Computed properties of V2MoMn (F-43m)

The starting structure is a calculated one from the Open Quantum Materials Database.

How was it computed?
We optimised the atoms and lattice with plane-wave r2SCAN in our DFT code, keeping the symmetry. We then ran the hybrid HSE06 (our DFT code) on the result. For comparison we relaxed it with PBEsol (our DFT code) and the machine-learned potential SevenNet-0.

Computing times, on virtual CPUs of a shared AMD EPYC server
Method | k-points | One run
r2SCAN (our DFT code) | 11×11×11 | 28 s on 1 CPU
r2SCAN (GPAW) | 11×11×11 | not given
PBEsol (our DFT code) | 11×11×11 | 23 s on 1 CPU
r2SCAN (our DFT code, second run) | 11×11×11 | 15 s on 1 CPU
HSE06 (our DFT code) | 10×10×10 | 37 s on 6 CPUs
SevenNet-0 | n/a | under 1 s on 1 CPU
One run is the wall time to compute the 4-atom cell from scratch, at fixed geometry with those k-points, plus any analysis of its bands, orbitals and charges, which differs between methods.

The properties listed below are for a state with no moment on Mn. The formation energy's elemental references include antiferromagnetic fcc Mn. HSE06 tends to make a metal's bands too wide and its moments too large, so a GGA is often nearer to measurement. The density of states is a broadened average over interpolated bands, and can be 20% or more from the value at the Fermi level itself.

Where are the atoms?
The crystal is cubic (F-43m). Its primitive cell in extended XYZ format, in Å:
4
Lattice="0 2.9616 2.9616 2.9616 0 2.9616 2.9616 2.9616 0" pbc="T T T"
V 0 0 0
V 4.442 4.442 4.442
Mn 1.481 1.481 1.481
Mo 2.962 2.962 2.962

What does the calculation predict?
Property | Method and value
Formation energy (eV/atom) | r2SCAN gives −0.036, PBEsol gives −0.143, SevenNet-0 gives −0.136
Volume per atom (Å³) | r2SCAN gives 12.99, PBEsol gives 12.74, SevenNet-0 gives 13.49
Bulk modulus (GPa) | PBEsol gives 249
Density of states at E_F (states/eV per atom) | r2SCAN gives 0.56, HSE06 gives 0.55, PBEsol gives 0.54
Shear modulus (GPa) | PBEsol gives 99
Debye temperature from elasticity (K) | PBEsol gives 494
Highest phonon at Γ (cm⁻¹) | PBEsol gives 308, SevenNet-0 gives 174

It has no band gap in r2SCAN, and the states at the Fermi level are mainly V d and Mn d. It has none in HSE06 either.

What is known of its stability?
At 0 K, PBEsol finds no imaginary vibration at the zone centre, though SevenNet-0 finds almost no stiffness against one strain.